Relaxed structures: SrScPt2In

In SrScPt2In, one In atom in 5 was replaced by Mg, Cd or Hg. All runs used one cell of 25 atoms, in which the atoms and the lattice relaxed.

SrScPt2In (I-4m2), relaxed in r2SCAN:
{"group": "I-4m2", "cell": {"a": 4.364, "c": 12.012}, "sites": [["In", "2d", 0, 0.5, 0.75], ["Pt", "4e", 0, 0, 0.39], ["Sc", "2c", 0, 0.5, 0.25], ["Sr", "2a", 0, 0, 0]]}

SrScPt2In (I-4m2), relaxed in PBEsol:
{"group": "I-4m2", "cell": {"a": 4.326, "c": 11.934}, "sites": [["In", "2d", 0, 0.5, 0.75], ["Pt", "4e", 0, 0, 0.3903], ["Sc", "2c", 0, 0.5, 0.25], ["Sr", "2a", 0, 0, 0]]}

SrScPt2In (I-4m2), relaxed in r2SCAN+SOC:
{"group": "I-4m2", "cell": {"a": 4.361, "c": 11.98}, "sites": [["In", "2d", 0, 0.5, 0.75], ["Pt", "4e", 0, 0, 0.3903], ["Sc", "2c", 0, 0.5, 0.25], ["Sr", "2a", 0, 0, 0]]}

SrScPt2In (I-4m2), relaxed in HSE06:
{"group": "I-4m2", "cell": {"a": 4.372, "c": 12.022}, "sites": [["In", "2d", 0, 0.5, 0.75], ["Pt", "4e", 0, 0, 0.3895], ["Sc", "2c", 0, 0.5, 0.25], ["Sr", "2a", 0, 0, 0]]}

SrScPt2In (I-4m2), relaxed in HSE12s:
{"group": "I-4m2", "cell": {"a": 4.375, "c": 12.007}, "sites": [["In", "2d", 0, 0.5, 0.75], ["Pt", "4e", 0, 0, 0.3888], ["Sc", "2c", 0, 0.5, 0.25], ["Sr", "2a", 0, 0, 0]]}

Mg substituting for In in SrScPt2In (I-4m2), 1 in 5, relaxed in r2SCAN:
{"group": "I-4", "cell": {"a": 9.748, "c": 11.984}, "sites": [["In", "8g", 0.1014, 0.2996, 0.0015], ["Mg", "2b", 0, 0, 0.5], ["Pt", "4f", 0, 0.5, 0.1398], ["Pt", "8g", 0.0972, 0.8018, 0.8589], ["Pt", "8g", 0.0986, 0.802, 0.6369], ["Sc", "2a", 0, 0, 0], ["Sc", "8g", 0.1002, 0.3008, 0.5007], ["Sr", "2d", 0, 0.5, 0.75], ["Sr", "8g", 0.1008, 0.7993, 0.2503]]}

Mg substituting for In in SrScPt2In (I-4m2), 1 in 5, relaxed in PBEsol:
{"group": "I-4", "cell": {"a": 9.667, "c": 11.902}, "sites": [["In", "8g", 0.1013, 0.2995, 0.0014], ["Mg", "2b", 0, 0, 0.5], ["Pt", "4f", 0, 0.5, 0.14], ["Pt", "8g", 0.0973, 0.8018, 0.8586], ["Pt", "8g", 0.0989, 0.8018, 0.6373], ["Sc", "2a", 0, 0, 0], ["Sc", "8g", 0.1002, 0.3009, 0.5008], ["Sr", "2d", 0, 0.5, 0.75], ["Sr", "8g", 0.101, 0.7991, 0.2502]]}

Mg substituting for In in SrScPt2In (I-4m2), 1 in 5, relaxed in r2SCAN+SOC:
{"group": "I-4", "cell": {"a": 9.742, "c": 11.951}, "sites": [["In", "8g", 0.1013, 0.2995, 0.0015], ["Mg", "2b", 0, 0, 0.5], ["Pt", "4f", 0, 0.5, 0.1402], ["Pt", "8g", 0.0972, 0.8016, 0.8585], ["Pt", "8g", 0.0989, 0.8015, 0.6373], ["Sc", "2a", 0, 0, 0], ["Sc", "8g", 0.1002, 0.3008, 0.5006], ["Sr", "2d", 0, 0.5, 0.75], ["Sr", "8g", 0.1007, 0.7993, 0.2503]]}

Mg substituting for In in SrScPt2In (I-4m2), 1 in 5, relaxed in HSE06:
{"group": "I-4", "cell": {"a": 9.759, "c": 12.016}, "sites": [["In", "8g", 0.1013, 0.2998, 0.0013], ["Mg", "2b", 0, 0, 0.5], ["Pt", "4f", 0, 0.5, 0.1394], ["Pt", "8g", 0.0976, 0.802, 0.8593], ["Pt", "8g", 0.0987, 0.8016, 0.6367], ["Sc", "2a", 0, 0, 0], ["Sc", "8g", 0.1003, 0.3006, 0.5007], ["Sr", "2d", 0, 0.5, 0.75], ["Sr", "8g", 0.101, 0.7992, 0.2501]]}

Mg substituting for In in SrScPt2In (I-4m2), 1 in 5, relaxed in HSE12s:
{"group": "I-4", "cell": {"a": 9.767, "c": 12.001}, "sites": [["In", "8g", 0.1014, 0.2998, 0.0013], ["Mg", "2b", 0, 0, 0.5], ["Pt", "4f", 0, 0.5, 0.1387], ["Pt", "8g", 0.0976, 0.8018, 0.8601], ["Pt", "8g", 0.0986, 0.8017, 0.6362], ["Sc", "2a", 0, 0, 0], ["Sc", "8g", 0.1003, 0.3006, 0.5007], ["Sr", "2d", 0, 0.5, 0.75], ["Sr", "8g", 0.1009, 0.7992, 0.2501]]}

Cd substituting for In in SrScPt2In (I-4m2), 1 in 5, relaxed in r2SCAN:
{"group": "I-4", "cell": {"a": 9.732, "c": 12.057}, "sites": [["Cd", "2b", 0, 0, 0.5], ["In", "8g", 0.0995, 0.3007, 0.0008], ["Pt", "4f", 0, 0.5, 0.1404], ["Pt", "8g", 0.0999, 0.8004, 0.8608], ["Pt", "8g", 0.1016, 0.7963, 0.6414], ["Sc", "2a", 0, 0, 0], ["Sc", "8g", 0.0997, 0.2978, 0.4996], ["Sr", "2d", 0, 0.5, 0.75], ["Sr", "8g", 0.0999, 0.801, 0.2504]]}

Cd substituting for In in SrScPt2In (I-4m2), 1 in 5, relaxed in PBEsol:
{"group": "I-4", "cell": {"a": 9.646, "c": 11.977}, "sites": [["Cd", "2b", 0, 0, 0.5], ["In", "8g", 0.0993, 0.3007, 0.0006], ["Pt", "4f", 0, 0.5, 0.1405], ["Pt", "8g", 0.1001, 0.8004, 0.8605], ["Pt", "8g", 0.1015, 0.7966, 0.6416], ["Sc", "2a", 0, 0, 0], ["Sc", "8g", 0.0996, 0.2976, 0.4996], ["Sr", "2d", 0, 0.5, 0.75], ["Sr", "8g", 0.0998, 0.801, 0.2504]]}

Cd substituting for In in SrScPt2In (I-4m2), 1 in 5, relaxed in r2SCAN+SOC:
{"group": "I-4", "cell": {"a": 9.727, "c": 12.021}, "sites": [["Cd", "2b", 0, 0, 0.5], ["In", "8g", 0.0996, 0.3006, 0.0009], ["Pt", "4f", 0, 0.5, 0.1407], ["Pt", "8g", 0.0998, 0.8002, 0.8604], ["Pt", "8g", 0.1016, 0.7961, 0.6418], ["Sc", "2a", 0, 0, 0], ["Sc", "8g", 0.0997, 0.298, 0.4995], ["Sr", "2d", 0, 0.5, 0.75], ["Sr", "8g", 0.0998, 0.8011, 0.2504]]}

Cd substituting for In in SrScPt2In (I-4m2), 1 in 5, relaxed in HSE06:
{"group": "I-4", "cell": {"a": 9.747, "c": 12.082}, "sites": [["Cd", "2b", 0, 0, 0.5], ["In", "8g", 0.0995, 0.3007, 0.0008], ["Pt", "4f", 0, 0.5, 0.1399], ["Pt", "8g", 0.1, 0.8004, 0.8612], ["Pt", "8g", 0.1017, 0.7958, 0.6411], ["Sc", "2a", 0, 0, 0], ["Sc", "8g", 0.0999, 0.298, 0.4996], ["Sr", "2d", 0, 0.5, 0.75], ["Sr", "8g", 0.0999, 0.8011, 0.2503]]}

Cd substituting for In in SrScPt2In (I-4m2), 1 in 5, relaxed in HSE12s:
{"group": "I-4", "cell": {"a": 9.757, "c": 12.065}, "sites": [["Cd", "2b", 0, 0, 0.5], ["In", "8g", 0.0996, 0.3007, 0.0008], ["Pt", "4f", 0, 0.5, 0.1393], ["Pt", "8g", 0.0999, 0.8003, 0.862], ["Pt", "8g", 0.1018, 0.7957, 0.6405], ["Sc", "2a", 0, 0, 0], ["Sc", "8g", 0.0998, 0.2981, 0.4995], ["Sr", "2d", 0, 0.5, 0.75], ["Sr", "8g", 0.0999, 0.8011, 0.2502]]}

Hg substituting for In in SrScPt2In (I-4m2), 1 in 5, relaxed in r2SCAN:
{"group": "I-4", "cell": {"a": 9.714, "c": 12.1}, "sites": [["Hg", "2b", 0, 0, 0.5], ["In", "8g", 0.098, 0.3017, 0.0002], ["Pt", "4f", 0, 0.5, 0.1407], ["Pt", "8g", 0.1018, 0.7999, 0.862], ["Pt", "8g", 0.1032, 0.7933, 0.6441], ["Sc", "2a", 0, 0, 0], ["Sc", "8g", 0.0992, 0.2948, 0.4988], ["Sr", "2d", 0, 0.5, 0.75], ["Sr", "8g", 0.0993, 0.8021, 0.2504]]}

Hg substituting for In in SrScPt2In (I-4m2), 1 in 5, relaxed in PBEsol:
{"group": "I-4", "cell": {"a": 9.63, "c": 12.017}, "sites": [["Hg", "2b", 0, 0, 0.5], ["In", "8g", 0.0979, 0.3016, 0], ["Pt", "4f", 0, 0.5, 0.1409], ["Pt", "8g", 0.1019, 0.7999, 0.8616], ["Pt", "8g", 0.1029, 0.794, 0.644], ["Sc", "2a", 0, 0, 0], ["Sc", "8g", 0.0992, 0.2948, 0.4989], ["Sr", "2d", 0, 0.5, 0.75], ["Sr", "8g", 0.0993, 0.802, 0.2504]]}

Hg substituting for In in SrScPt2In (I-4m2), 1 in 5, relaxed in r2SCAN+SOC:
{"group": "I-4", "cell": {"a": 9.706, "c": 12.062}, "sites": [["Hg", "2b", 0, 0, 0.5], ["In", "8g", 0.098, 0.3017, 0], ["Pt", "4f", 0, 0.5, 0.141], ["Pt", "8g", 0.1019, 0.7997, 0.8618], ["Pt", "8g", 0.1028, 0.7938, 0.6444], ["Sc", "2a", 0, 0, 0], ["Sc", "8g", 0.0992, 0.2945, 0.4987], ["Sr", "2d", 0, 0.5, 0.75], ["Sr", "8g", 0.0992, 0.8022, 0.2505]]}

Hg substituting for In in SrScPt2In (I-4m2), 1 in 5, relaxed in HSE06:
{"group": "I-4", "cell": {"a": 9.729, "c": 12.12}, "sites": [["Hg", "2b", 0, 0, 0.5], ["In", "8g", 0.098, 0.3017, 0], ["Pt", "4f", 0, 0.5, 0.1402], ["Pt", "8g", 0.1019, 0.8, 0.8624], ["Pt", "8g", 0.1031, 0.7934, 0.6436], ["Sc", "2a", 0, 0, 0], ["Sc", "8g", 0.0995, 0.295, 0.4989], ["Sr", "2d", 0, 0.5, 0.75], ["Sr", "8g", 0.0994, 0.8021, 0.2503]]}

Hg substituting for In in SrScPt2In (I-4m2), 1 in 5, relaxed in HSE12s:
{"group": "I-4", "cell": {"a": 9.738, "c": 12.103}, "sites": [["Hg", "2b", 0, 0, 0.5], ["In", "8g", 0.098, 0.3017, 0], ["Pt", "4f", 0, 0.5, 0.1395], ["Pt", "8g", 0.1019, 0.7999, 0.8631], ["Pt", "8g", 0.1031, 0.7933, 0.643], ["Sc", "2a", 0, 0, 0], ["Sc", "8g", 0.0994, 0.295, 0.4989], ["Sr", "2d", 0, 0.5, 0.75], ["Sr", "8g", 0.0995, 0.8021, 0.2502]]}
